Zr5Se8Te2 (P3m1)

This crystal was modelled from Pt5Se8Te2 (P3m1; itself made from PtSe2 by substitution) by replacing Pt by Zr.

The geometry is from r2SCAN+rVV10 (VASP, 450 eV cutoff) under symmetry constraints. Single-point runs followed with the hybrid HSE06 (VASP). Values from rev-vdW-DF2 (VASP) follow a separate relaxation.

Computing times, on virtual CPUs of a shared Intel Xeon server
Method | k-points | One run
r2SCAN+rVV10 (VASP) | 10×10×1 | 2.6 min on 16 CPUs
rev-vdW-DF2 (VASP) | 10×10×1 | 2.2 min on 16 CPUs
rMS-RPBEl (VASP) | 10×10×1 | 1.7 min on 6 CPUs
HSE06 (VASP) | 10×10×1 | 41 min on 16 CPUs
One run is the wall time to compute the 15-atom cell from scratch, at fixed geometry with those k-points, plus any analysis of its bands, orbitals and charges, which differs between methods. HSE06 (VASP) takes its exact exchange from every second k-point along each axis.

The cell's proportions changed by 28% as it relaxed. HSE06 tends to make a metal's bands too wide and its moments too large, so a GGA is often nearer to measurement. The density of states is a broadened average over interpolated bands, and can be 20% or more from the value at the Fermi level itself.

The crystal is trigonal (P3m1). Its primitive cell in extended XYZ format, in Å:
15
Lattice="3.8265 0 0 -1.9133 3.3139 0 0 0 31.6408" pbc="T T T"
Se 1.913 1.105 4.576
Se 0 2.209 1.525
Se 1.913 1.105 11.154
Se 1.913 1.105 17.315
Se 0 2.209 14.265
Se 1.913 1.105 23.893
Se 1.913 1.105 30.057
Se 0 2.209 27.003
Te 0 2.209 7.968
Te 0 2.209 20.707
Zr 0 0 31.61
Zr 0 0 6.077
Zr 0 0 12.71
Zr 0 0 18.817
Zr 0 0 25.45

Method | Formation energy (eV/atom) | Volume per atom (Å³) | Density of states within 0.4 eV of E_F (states/eV per atom)
r2SCAN+rVV10 | −1.467 | 26.75 | 0.20
HSE06 | n/a | n/a | 0.14
rev-vdW-DF2 | −1.271 | 26.06 | 0.24

It has no band gap in r2SCAN+rVV10, and the states at the Fermi level are mainly Zr d. It has none in HSE06 either. The tight-binding model GFN1-xTB has no result, as its cell changes shape by over a third as it relaxes.